SmCrSn3 (P63/mmc)

The starting structure is that of CeCrGe3 (P63/mmc), with Ce replaced by Sm, and Ge replaced by Sn.

VASP relaxed the atoms and the lattice in PBE, with PBE PAW potentials (Cr_pv, Sn_d, Sm_3), a 520 eV cutoff, Gaussian smearing of 0.1 eV and 5×5×5 k-points along the computed cell's own vectors. The spins are collinear and spin–orbit coupling is left out, so no moment has an orbital part. An atom's moment is the part within a sphere round it, so the atoms' moments needn't add up to the cell's. In a test, such moments on V to Ni lay typically 0.2 to 0.4 μB from measured ordered moments. In a test, a search of spin orders like the one below ended with antiparallel spins for three in four known antiferromagnets, and with parallel ones for seven in eight ferromagnets.

Computing times, on virtual CPUs of a shared Intel Xeon server
Method | k-points | Work | Runs | Total CPU time
PBE (VASP) | 5×5×5 | 1 cell of 10 atoms, relaxed | 7 | 7.8 h
A total includes any relaxation, mostly from another method's geometry, and further runs for band edges, spin states, other properties or references, whose cells and meshes can differ.

The 4f electrons of Sm are frozen in the core, as in Sm³⁺, so no computed moment includes theirs. By Hund's rules the free ion has 0.71 μB, from spin and orbit together, and a crystal's field can lower that. The PBE formation energy is against the pure elements, each relaxed by the same method, and has no fitted corrections. In a test on known compounds, such values lay typically 0.05 eV per atom from measured enthalpies, and over 0.18 in one case of ten. It doesn't show whether the crystal is stable against other compounds.

Net spin moment of the 10-atom cell, without the 4f electrons of Sm: PBE gives 3.85 μB
Formation energy: PBE gives −0.167 eV/atom
Volume: PBE gives 24.04 Å³ per atom

In PBE the state given has parallel spins, and no gap or one of under 0.1 eV. Its spins started with sizes of 3 μB on Cr. The crystal was first relaxed from a start with parallel spins, and two other patterns of signs were then tried at that geometry. The first state is the one given. The nearest other had antiparallel spins that cancel, and lay within 1 meV per atom of Cr of it, above or below. So small a difference leaves the true order open. The relaxation kept the symmetry of the atoms and their starting spins. Any distortions of under 0.02 Å were then averaged out.

The crystal is hexagonal (P63/mmc). Its 10-atom cell in fractional coordinates:
a, b, c = 6.791, 6.791, 6.02 Å; α, β, γ = 90°, 90°, 120°
Cr 0 0 0.5
Cr 0 0 0
Sn 0.1882 0.8118 0.25
Sn 0.8118 0.6235 0.75
Sn 0.1882 0.3765 0.25
Sn 0.8118 0.1882 0.75
Sn 0.3765 0.1882 0.75
Sn 0.6235 0.8118 0.25
Sm 0.6667 0.3333 0.25
Sm 0.3333 0.6667 0.75

Spin moments in μB, without the 4f electrons of Sm, in the same order of atoms:
PBE: 2.25 2.25 −0.06 −0.06 −0.06 −0.06 −0.06 −0.06 −0.09 −0.09